Relaxed structures: Ga7BAs4Sb4

In Ga7BAs4Sb4, one As atom in 8 (site 1 of 3) was replaced by S or Se. All runs used one cell of 32 atoms, in which the atoms and the lattice relaxed.

Ga7BAs4Sb4 (Amm2), relaxed in r2SCAN+D3(BJ):
{"group": "Amm2", "cell": {"a": 4.071, "b": 8.145, "c": 23.093}, "sites": [["As", "2a", 0, 0, 0.0544], ["As", "2a", 0, 0, 0.3125], ["As", "4e", 0.5, 0.2409, 0.4394], ["B", "2b", 0.5, 0, 0.6279], ["Ga", "2b", 0.5, 0, 0.114], ["Ga", "2b", 0.5, 0, 0.3739], ["Ga", "2b", 0.5, 0, 0.8853], ["Ga", "4d", 0, 0.2434, 0.2507], ["Ga", "4d", 0, 0.2457, 0.4994], ["Sb", "2a", 0, 0, 0.5734], ["Sb", "2a", 0, 0, 0.8173], ["Sb", "4e", 0.5, 0.2382, 0.6813]]}

S substituting for As (site 1 of 3) in Ga7BAs4Sb4 (Amm2), 1 in 8, relaxed in r2SCAN:
32
Lattice="8.2306 0 0 0 -8.2125 -0.0031 4.1153 -4.1105 -11.5521" pbc="T T T"
As 4.095 -4.111 -10.304
As 8.251 -4.111 -10.304
Sb 4.098 -8.212 -9.852
Sb 8.247 -8.212 -9.852
Ga 6.173 -4.128 -8.943
Ga 10.288 -4.122 -8.897
B 6.173 -8.192 -8.632
B 10.288 -8.209 -8.6
Sb 6.173 -10.161 -7.41
Sb 10.288 -10.163 -7.369
Sb 6.173 -6.262 -7.37
Sb 10.288 -6.273 -7.337
Ga 4.129 -2.106 -5.785
Ga 8.217 -2.106 -5.785
Ga 4.134 -6.114 -5.746
Ga 8.212 -6.114 -5.746
As 4.12 -4.093 -4.332
As 8.226 -4.093 -4.332
Sb 4.127 -8.236 -4.21
Sb 8.219 -8.236 -4.21
Ga 2.058 -4.117 -2.927
Ga 6.173 -4.142 -2.915
Ga 2.058 -8.202 -2.662
Ga 6.173 -8.202 -2.625
As 2.058 -6.084 -1.402
As 6.173 -6.079 -1.367
As 2.058 -2.125 -1.43
S 6.173 -2.129 -1.393
Ga 0.011 -6.115 -0.009
Ga 4.105 -6.115 -0.009
Ga 0.022 -2.086 -0.01
Ga 4.093 -2.086 -0.01

S substituting for As (site 1 of 3) in Ga7BAs4Sb4 (Amm2), 1 in 8, relaxed in PBEsol:
32
Lattice="8.2036 0 0 0 -8.1898 -0.0031 4.1018 -4.0992 -11.5082" pbc="T T T"
As 4.078 -4.101 -10.27
As 8.227 -4.101 -10.27
Sb 4.084 -8.188 -9.798
Sb 8.222 -8.188 -9.798
Ga 6.153 -4.12 -8.918
Ga 10.254 -4.112 -8.86
B 6.153 -8.165 -8.602
B 10.254 -8.184 -8.563
Sb 6.153 -10.126 -7.397
Sb 10.254 -10.128 -7.346
Sb 6.153 -6.25 -7.348
Sb 10.254 -6.263 -7.306
Ga 4.119 -2.094 -5.77
Ga 8.187 -2.094 -5.77
Ga 4.125 -6.101 -5.722
Ga 8.18 -6.101 -5.722
As 4.108 -4.078 -4.325
As 8.197 -4.078 -4.325
Sb 4.114 -8.215 -4.189
Sb 8.191 -8.215 -4.189
Ga 2.051 -4.105 -2.926
Ga 6.153 -4.126 -2.909
Ga 2.051 -8.179 -2.64
Ga 6.153 -8.187 -2.601
As 2.051 -6.059 -1.395
As 6.153 -6.055 -1.357
As 2.051 -2.128 -1.425
S 6.153 -2.135 -1.387
Ga 0.012 -6.09 -0.003
Ga 4.09 -6.09 -0.003
Ga 0.015 -2.089 -0.013
Ga 4.087 -2.089 -0.013

S substituting for As (site 1 of 3) in Ga7BAs4Sb4 (Amm2), 1 in 8, relaxed in r2SCAN+D3(BJ):
32
Lattice="8.1894 0 0 0 -8.1738 -0.0028 4.0947 -4.0908 -11.4832" pbc="T T T"
As 4.073 -4.093 -10.249
As 8.211 -4.093 -10.249
Sb 4.078 -8.172 -9.792
Sb 8.206 -8.172 -9.792
Ga 6.142 -4.109 -8.897
Ga 10.237 -4.103 -8.845
B 6.142 -8.152 -8.581
B 10.237 -8.169 -8.547
Sb 6.142 -10.116 -7.369
Sb 10.237 -10.118 -7.324
Sb 6.142 -6.229 -7.327
Sb 10.237 -6.24 -7.29
Ga 4.115 -6.083 -5.709
Ga 8.169 -6.083 -5.709
Ga 4.11 -2.097 -5.75
Ga 8.174 -2.097 -5.75
As 4.101 -4.072 -4.304
As 8.183 -4.072 -4.304
Sb 4.109 -8.197 -4.183
Sb 8.175 -8.197 -4.183
Ga 2.047 -4.097 -2.911
Ga 6.142 -4.119 -2.894
Ga 2.047 -8.163 -2.644
Ga 6.142 -8.165 -2.598
As 2.047 -6.053 -1.394
As 6.142 -6.046 -1.358
As 2.047 -2.118 -1.422
S 6.142 -2.126 -1.385
Ga 0.01 -6.083 -0.009
Ga 4.084 -6.083 -0.009
Ga 0.02 -2.081 -0.014
Ga 4.075 -2.081 -0.014

Se substituting for As (site 1 of 3) in Ga7BAs4Sb4 (Amm2), 1 in 8, relaxed in r2SCAN:
32
Lattice="8.2517 0 0 0 -8.231 -0.0049 4.1258 -4.1224 -11.5996" pbc="T T T"
Ga 4.209 -6.209 -11.554
Ga 8.169 -6.209 -11.554
As 4.119 -4.108 -10.328
As 8.258 -4.108 -10.328
Sb 4.121 -8.246 -9.878
Sb 8.256 -8.246 -9.878
Ga 6.189 -4.124 -8.951
Ga 10.315 -4.127 -8.939
B 6.189 -8.228 -8.65
B 10.315 -8.235 -8.644
Sb 6.189 -10.185 -7.413
Sb 10.315 -10.188 -7.401
Sb 6.189 -6.284 -7.4
Sb 10.315 -6.29 -7.396
Ga 4.129 -6.132 -5.795
Ga 8.249 -6.132 -5.795
Ga 4.133 -2.114 -5.803
Ga 8.244 -2.114 -5.803
As 4.117 -4.118 -4.368
As 8.261 -4.118 -4.368
Sb 4.118 -8.245 -4.246
Sb 8.259 -8.245 -4.246
Ga 6.189 -4.207 -2.987
Ga 2.063 -4.134 -2.935
Ga 2.063 -8.217 -2.668
Ga 6.189 -8.155 -2.698
As 2.063 -6.099 -1.408
As 6.189 -6.088 -1.374
As 2.063 -2.129 -1.434
Se 6.189 -2.136 -1.401
Ga 0.016 -6.126 -0.012
Ga 4.11 -6.126 -0.012

Se substituting for As (site 1 of 3) in Ga7BAs4Sb4 (Amm2), 1 in 8, relaxed in PBEsol:
32
Lattice="8.2225 0 0 0 -8.209 -0.0048 4.1113 -4.1113 -11.5602" pbc="T T T"
Ga 4.189 -6.2 -11.517
Ga 8.145 -6.2 -11.517
As 4.102 -4.097 -10.296
As 8.232 -4.097 -10.296
Sb 4.106 -8.224 -9.829
Sb 8.228 -8.224 -9.829
Ga 6.167 -4.117 -8.927
Ga 10.278 -4.117 -8.907
B 6.167 -8.203 -8.621
B 10.278 -8.212 -8.61
Sb 6.167 -10.152 -7.401
Sb 10.278 -10.153 -7.382
Sb 6.167 -6.273 -7.38
Sb 10.278 -6.28 -7.371
Ga 4.117 -6.12 -5.775
Ga 8.217 -6.12 -5.775
Ga 4.12 -2.102 -5.789
Ga 8.214 -2.102 -5.789
As 4.102 -4.104 -4.363
As 8.232 -4.104 -4.363
Sb 4.103 -8.224 -4.226
Sb 8.23 -8.224 -4.226
Ga 6.167 -4.193 -2.983
Ga 2.056 -4.123 -2.935
Ga 6.167 -8.136 -2.676
Ga 2.056 -8.196 -2.646
As 2.056 -6.074 -1.402
As 6.167 -6.062 -1.364
As 2.056 -2.134 -1.431
Se 6.167 -2.14 -1.396
Ga 0.017 -6.103 -0.007
Ga 4.094 -6.103 -0.007

Se substituting for As (site 1 of 3) in Ga7BAs4Sb4 (Amm2), 1 in 8, relaxed in r2SCAN+D3(BJ):
32
Lattice="8.2105 0 0 0 -8.191 -0.0048 4.1052 -4.1023 -11.5334" pbc="T T T"
Ga 4.186 -6.183 -11.491
Ga 8.129 -6.183 -11.491
As 4.098 -4.088 -10.274
As 8.218 -4.088 -10.274
Sb 4.101 -8.206 -9.82
Sb 8.215 -8.206 -9.82
Ga 6.158 -4.105 -8.905
Ga 10.263 -4.107 -8.89
B 6.158 -8.188 -8.601
B 10.263 -8.195 -8.595
Sb 6.158 -10.139 -7.372
Sb 10.263 -10.141 -7.358
Sb 6.158 -6.25 -7.358
Sb 10.263 -6.257 -7.353
Ga 4.109 -6.101 -5.761
Ga 8.207 -6.101 -5.761
Ga 4.113 -2.105 -5.769
Ga 8.202 -2.105 -5.769
As 4.097 -4.098 -4.341
As 8.219 -4.098 -4.341
Sb 4.1 -8.204 -4.22
Sb 8.216 -8.204 -4.22
Ga 6.158 -4.186 -2.969
Ga 2.053 -4.113 -2.92
Ga 2.053 -8.177 -2.651
Ga 6.158 -8.116 -2.674
As 2.053 -6.067 -1.401
As 6.158 -6.054 -1.365
As 2.053 -2.122 -1.427
Se 6.158 -2.131 -1.393
Ga 0.017 -6.093 -0.012
Ga 4.089 -6.093 -0.012
